NbVN (P31m)

The starting structure is that of Nb2N (P-31m), with half of the Nb replaced by V in one ordered arrangement.

Structure relaxed by r2SCAN in our DFT code. Relaxed separately: PBEsol (our DFT code).

Computing times, on virtual CPUs of a shared AMD EPYC server
Method | k-points | One run
r2SCAN (our DFT code) | 7×7×6 | 45 s on 1 CPU
PBEsol (our DFT code) | 7×7×6 | 28 s on 1 CPU
r2SCAN+rVV10 (VASP) | 7×7×6 | not given
TM (VASP) | 7×7×6 | not given
HSE06 (our DFT code) | 7×7×6 | 90 s on 4 CPUs
One run is the wall time to compute the 9-atom cell from scratch, at fixed geometry with those k-points, plus any analysis of its bands, orbitals and charges, which differs between methods.

The resistivity is only the part that phonons cause in a perfect, ordered crystal, by the Boltzmann equation with harmonic phonons and no thermal expansion. In tests, half of 74 compounds measured 1.1 to 2 times r2SCAN's value, or 1.2 to 2.1 times PBEsol's, in part from their defects. A quarter measured more, carbides often several times as much, and a few about a third less than was computed. The mean over directions is the inverse of the mean conductivity, and is near a polycrystal's value.

The crystal is trigonal (P31m). Its primitive cell in POSCAR format:
NbVN
1.0
5.1018 0 0
-2.5509 4.4183 0
0 0 4.7637
N V Nb
3 3 3
Direct
0.6667 0.3333 0.4734
0.3333 0.6667 0.4734
0 0 0.0339
0 0.6639 0.2508
0.6639 0 0.2508
0.3361 0.3361 0.2508
0 0.3342 0.7557
0.3342 0 0.7557
0.6658 0.6658 0.7557

At 0 K, r2SCAN finds no imaginary vibration in a supercell of 108 atoms.

Property | Method and value
Formation energy (eV/atom) | r2SCAN gives −1.020, PBEsol gives −1.046
Volume per atom (Å³) | r2SCAN gives 11.93, PBEsol gives 11.71
Resistivity from phonons at 300 K (mean over directions), in μΩ cm | r2SCAN gives 40.0, PBEsol gives 32.2
Bulk modulus (GPa) | PBEsol gives 277

It has no band gap in r2SCAN, and the states at the Fermi level are mainly V d and Nb d. It has none in HSE06 either.